Crystal record: Sn6S5Te (C2/m)

Sn6S5Te was built from Pb6S5Te (C2/m) by replacing Pb by Sn.

r2SCAN: meta-GGA DFT (our DFT code), gave the structure
PBEsol: plane-wave DFT (our DFT code), relaxed for itself
SevenNet-0: machine-learned potential, relaxed for itself

Computing times, on virtual CPUs of a shared AMD EPYC server
Method | k-points | One run
r2SCAN (our DFT code) | 4×4×4 | 55 s on 1 CPU
r2SCAN (VASP) | 4×4×4 | not given
PBEsol (our DFT code) | 4×4×4 | 38 s on 1 CPU
SCAN (VASP) | 4×4×4 | not given
r2SCAN-L (VASP) | 4×4×4 | not given
HSE06 (VASP) | 2×2×2 | not given
SevenNet-0 | n/a | under 1 s on 1 CPU
One run is the wall time to compute the 12-atom cell from scratch, at fixed geometry with those k-points, plus any analysis of its bands, orbitals and charges, which differs between methods. Semilocal runs correct the energies, forces and stresses of HSE06 (VASP) for a coarse k-mesh, and a single run's time leaves them out.

A machine-learned potential finds that this structure, once disturbed, distorts and gains at least 21 meV per atom. The formation energy's elemental references include the S8 molecule.

Property | Method and value
Formation energy (eV/atom) | r2SCAN gives −0.368, PBEsol gives −0.420, SevenNet-0 gives −0.380
Volume per atom (Å³) | r2SCAN gives 26.07, PBEsol gives 24.84, SevenNet-0 gives 26.65
Highest TO phonon at Γ (cm⁻¹) | PBEsol gives 198, SevenNet-0 gives 216

It has no band gap in r2SCAN. It has none in HSE06 either. The hybrid M05-2X in the program VASP has no result, as it ends with partly filled bands, in which exact exchange at long range can trap a run.

The polar vibrations of monochalcogenides of Ge, Sn or Pb are sensitive to the pseudopotential, the basis and, with a narrow gap or none, the k-mesh. Under one functional, two programs can differ on them by tens of cm⁻¹, and even on whether the cell is stable, so a difference between methods needn't come from the functional. At 0 K, PBEsol finds it unstable, with imaginary vibration at the zone centre (down to 43i cm⁻¹).

{"space_group": "C2/m (No. 12)", "abc_angstrom": [7.156, 12.847, 7.258], "angles": [90, 110.33, 90], "sites": [["S", "2d", 0, 0.5, 0.5], ["S", "4g", 0, 0.3165, 0], ["S", "4h", 0, 0.1495, 0.5], ["Te", "2a", 0, 0, 0], ["Sn", "4i", 0.2532, 0, 0.7208], ["Sn", "8j", 0.2624, 0.1745, 0.249]]}

Sn has 5 S at 2.74 to 3.21 and 1 Te at 3.08 to 3.15 Å.